Relaxed structures: HgAsP

Superlattices of HgAsP and ZnAsP were built with (0001) interfaces. Each has n planes of Hg and then n of Zn, and n was varied. Indices refer to the conventional cell of the ordered crystal (R3m). Each stands free: its atoms and lattice relaxed, so the two kinds of layer share one in-plane lattice. The two pure crystals are given unstrained, in the same structure.

ZnHgAs2P2 (R3m), 2 + 2 superlattice, unstable to distortion according to a learned potential, relaxed in PBEsol (VASP):
{"group": "R3m", "cell": {"a": 3.438, "c": 70.143}, "sites": [["As", "3a", 0, 0, 0.1323], ["As", "3a", 0, 0, 0.3723], ["As", "3a", 0, 0, 0.6341], ["As", "3a", 0, 0, 0.8943], ["Hg", "3a", 0, 0, 0.5064], ["Hg", "3a", 0, 0, 0.7444], ["P", "3a", 0, 0, 0.2081], ["P", "3a", 0, 0, 0.4467], ["P", "3a", 0, 0, 0.6858], ["P", "3a", 0, 0, 0.9463], ["Zn", "3a", 0, 0, 0.2575], ["Zn", "3a", 0, 0, 0.9946]]}
